Co3Ni3N2 (P321)

This crystal was derived from Ni3N (P6322) by making a 1 + 1 superlattice of Ni and Co (0001) planes.

PBEsol: plane-wave DFT (VASP), gave the structure
MACE-MPA-0: machine-learned potential, relaxed for itself
SCAN: meta-GGA DFT (VASP), at the PBEsol geometry

Computing times, on virtual CPUs of a shared server
Method | k-points | One run
PBEsol (VASP) | 9×10×10 | 3.3 min on 6 CPUs
SCAN (VASP) | 9×10×10 | 9.8 min on 16 CPUs
MACE-MPA-0 | n/a | under 1 s on 1 CPU
One run is the wall time to compute the 8-atom cell from scratch, at fixed geometry with those k-points, plus any analysis of its bands, orbitals and charges, which differs between methods.

The density of states is a broadened average over interpolated bands, and can be 20% or more from the value at the Fermi level itself. The spins were started parallel, and another order may lie lower.

The crystal is trigonal (P321). Its primitive cell in fractional coordinates:
a, b, c = 4.293, 4.479, 4.479 Å; α, β, γ = 60°, 90°, 90°
N 0.2607 0.6667 0.6667
N 0.7393 0.3333 0.3333
Co 0.5 0.3256 0.6744
Co 0.5 0 0.3256
Co 0.5 0.6744 0
Ni 0 0.674 0.326
Ni 0 0.326 0
Ni 0 0 0.674

At 0 K, MACE-MPA-0 finds no imaginary vibration in a supercell of 64 atoms.

Formation energy (eV/atom): PBEsol gives −0.059, MACE-MPA-0 gives 0.019
Spin moment per atom (μB): PBEsol gives 0.22, SCAN gives 0.43
Volume per atom (Å³): PBEsol gives 9.32, MACE-MPA-0 gives 9.45
Bulk modulus (GPa): MACE-MPA-0 gives 183
Density of states within 0.4 eV of E_F (states/eV per atom): PBEsol gives 1.04, SCAN gives 0.77

It has no band gap in PBEsol, and the states at the Fermi level are mainly Co d and Ni d. In GPAW, PBEsol gives a formation energy of −0.013 eV/atom.